Relaxed structures: MgRbF3

In MgRbF3, a fraction x of the Mg atoms was replaced by Ca. Every composition used one cell of 10 atoms with 2 of these sites, and the atoms and the lattice relaxed.

CaRbF3 (Pm-3m), relaxed in PBE (Quantum ESPRESSO):
{"group": "Pm-3m", "cell": {"a": 4.513}, "sites": [["Ca", "1a", 0, 0, 0], ["F", "3d", 0, 0, 0.5], ["Rb", "1b", 0.5, 0.5, 0.5]]}
